Mn2Co4HgGe (R-3m)

The starting structure is that of Ni2MnGa (I4/mmm), with Ga replaced by equal parts of Hg and Ge and Ni replaced by Co in one ordered arrangement.

Method
The geometry is from PBE (VASP, 500 eV cutoff) under symmetry constraints. Single-point runs followed with r2SCAN (our DFT code). Values from the machine-learned potential SevenNet-l3i5 and LDA (our DFT code) follow a separate relaxation.

Computing times, on virtual CPUs of a shared Intel Xeon (Granite Rapids) server
Method | k-points | One run
PBE (VASP) | 10×10×10 | not given
LDA (our DFT code) | 10×10×10 | 2.1 min on 2 CPUs
r2SCAN (our DFT code) | 10×10×10 | 2.3 min on 4 CPUs
SevenNet-l3i5 | n/a | 1 s on 1 CPU
One run is the wall time to compute the 8-atom cell from scratch, at fixed geometry with those k-points, plus any analysis of its bands, orbitals and charges, which differs between methods.

The density of states is a broadened average over interpolated bands, and can be 20% or more from the value at the Fermi level itself. The formation energy's elemental references include antiferromagnetic fcc Mn. Bulk Mn2Co4HgGe was computed with parallel spins. At its relaxed geometry under PBE, one antiparallel start ends about 30 meV per magnetic atom higher, and no other order was tried.

Properties
Formation energy (eV/atom): PBE gives 0.043, SevenNet-l3i5 gives 0.009, LDA gives 0.043
Spin moment per atom (μB): PBE gives 1.10, r2SCAN gives 1.40, LDA gives 1.04
Volume per atom (Å³): PBE gives 12.60, SevenNet-l3i5 gives 12.53, LDA gives 11.60
Bulk modulus (GPa): SevenNet-l3i5 gives 189
Density of states at E_F (states/eV per atom): PBE gives 0.77, r2SCAN gives 0.64, LDA gives 0.66

It has no band gap in PBE, and the states at the Fermi level are mainly Co d and Mn d.

Stability
At 0 K, SevenNet-l3i5 finds no imaginary vibration in a supercell of 32 atoms. In PBE it is unstable against its elements.

Structure
The crystal is trigonal (R-3m). Its primitive cell in extended XYZ format, in Å:
8
Lattice="3.5648 -2.0633 0.2528 3.5648 2.0633 0.2528 -2.86 0 6.6498" pbc="T T T"
Mn -0.363 0 5.122
Mn 4.633 0 2.033
Co 4.437 0 4.797
Co 1.947 0 6.234
Co 2.323 0 0.922
Co -0.167 0 2.358
Ge 0 0 0
Hg 2.135 0 3.578